Relaxed structures: WHg2TlF6

Films of WHg2TlF6 were cut with (001) or (010) faces. Each has the bulk's composition, and bare surfaces. Indices refer to the conventional cell of the ordered crystal (Immm). The in-plane lattice was held at the bulk's, and all atoms relaxed.

WHg2TlF6 (Immm), relaxed in r2SCAN+SOC:
{"group": "Immm", "cell": {"a": 5.914, "b": 7.612, "c": 9.642}, "sites": [["F", "4i", 0, 0, 0.3027], ["F", "8n", 0.228, 0.1748, 0.5], ["Hg", "4j", 0, 0.5, 0.3123], ["Tl", "2a", 0, 0, 0], ["W", "2c", 0, 0, 0.5]]}

The (001) surface of WHg2TlF6 (Immm), 9.7 Å film, relaxed in r2SCAN:
20
Lattice="7.5547 0 0 0 5.9915 0 0 0 21.6546" pbc="T T F"
F 0 0 6.536
Hg 3.777 0 6.6
W 0 0 8.39
F 1.347 1.351 8.439
F 6.208 1.351 8.439
F 1.347 4.641 8.439
F 6.208 4.641 8.439
Tl 3.777 2.996 8.573
F 0 0 10.297
Hg 3.777 0 10.307
Hg 0 2.996 11.348
F 3.777 2.996 11.358
Tl 0 0 13.081
F 2.43 1.645 13.216
F 5.124 1.645 13.216
F 2.43 4.346 13.216
F 5.124 4.346 13.216
W 3.777 2.996 13.264
Hg 0 2.996 15.055
F 3.777 2.996 15.119

The (001) surface of WHg2TlF6 (Immm), 9.7 Å film, relaxed in PBEsol:
20
Lattice="7.7741 0 0 0 5.8343 0 0 0 21.6546" pbc="T T F"
F 0 0 6.531
Hg 3.887 0 6.727
W 0 0 8.397
F 1.35 1.337 8.438
F 6.424 1.337 8.438
F 1.35 4.497 8.438
F 6.424 4.497 8.438
Tl 3.887 2.917 8.55
Hg 3.887 0 10.069
F 0 0 10.313
F 3.887 2.917 11.342
Hg 0 2.917 11.586
Tl 0 0 13.104
F 2.537 1.58 13.217
F 5.237 1.58 13.217
F 2.537 4.254 13.217
F 5.237 4.254 13.217
W 3.887 2.917 13.258
Hg 0 2.917 14.928
F 3.887 2.917 15.123

The (001) surface of WHg2TlF6 (Immm), 9.7 Å film, relaxed in r2SCAN+SOC:
20
Lattice="7.6073 0 0 0 5.9174 0 0 0 21.6546" pbc="T T F"
F 0 0 6.538
Hg 3.804 0 6.654
W 0 0 8.399
F 1.345 1.345 8.445
F 6.263 1.345 8.445
F 1.345 4.572 8.445
F 6.263 4.572 8.445
Tl 3.804 2.959 8.569
Hg 3.804 0 10.249
F 0 0 10.314
F 3.804 2.959 11.34
Hg 0 2.959 11.406
Tl 0 0 13.086
F 2.459 1.613 13.209
F 5.148 1.613 13.209
F 2.459 4.304 13.209
F 5.148 4.304 13.209
W 3.804 2.959 13.255
Hg 0 2.959 15.001
F 3.804 2.959 15.116

The (010) surface of WHg2TlF6 (Immm), 7.8 Å film, relaxed in r2SCAN:
20
Lattice="9.6027 0 0 0 5.9915 0 0 0 19.5652" pbc="T T F"
F 0 1.643 6.916
F 0 4.349 6.916
Hg 2.983 0 7.304
Hg 6.62 0 7.304
Tl 4.801 2.996 7.909
W 0 2.996 8.197
F 1.92 2.996 8.232
F 7.683 2.996 8.232
F 0 1.663 9.569
F 0 4.329 9.569
F 4.801 1.333 9.996
F 4.801 4.659 9.996
F 2.881 0 11.333
F 6.722 0 11.333
W 4.801 0 11.368
Tl 0 0 11.657
Hg 1.819 2.996 12.261
Hg 7.784 2.996 12.261
F 4.801 1.353 12.649
F 4.801 4.639 12.649

The (010) surface of WHg2TlF6 (Immm), 7.8 Å film, relaxed in PBEsol:
20
Lattice="9.6921 0 0 0 5.8343 0 0 0 19.5652" pbc="T T F"
F 0 1.573 6.859
F 0 4.261 6.859
Hg 3.174 0 7.141
Hg 6.518 0 7.141
Tl 4.846 2.917 7.911
W 0 2.917 8.154
F 1.911 2.917 8.186
F 7.781 2.917 8.186
F 0 1.59 9.537
F 0 4.244 9.537
F 4.846 1.327 10.028
F 4.846 4.507 10.028
F 2.935 0 11.38
W 4.846 0 11.411
F 6.757 0 11.38
Tl 0 0 11.654
Hg 1.672 2.917 12.424
Hg 8.02 2.917 12.424
F 4.846 1.344 12.706
F 4.846 4.491 12.706

The (010) surface of WHg2TlF6 (Immm), 7.8 Å film, relaxed in r2SCAN+SOC:
20
Lattice="9.6405 0 0 0 5.9174 0 0 0 19.5652" pbc="T T F"
F 0 1.612 6.919
F 0 4.305 6.919
Hg 3.03 0 7.291
Hg 6.611 0 7.291
Tl 4.82 2.959 7.88
W 0 2.959 8.21
F 1.912 2.959 8.253
F 7.729 2.959 8.253
F 0 1.622 9.583
F 0 4.295 9.583
F 4.82 1.337 9.983
F 4.82 4.581 9.983
F 2.908 0 11.313
F 6.732 0 11.313
W 4.82 0 11.356
Tl 0 0 11.685
Hg 1.791 2.959 12.275
Hg 7.85 2.959 12.275
F 4.82 1.347 12.647
F 4.82 4.571 12.647
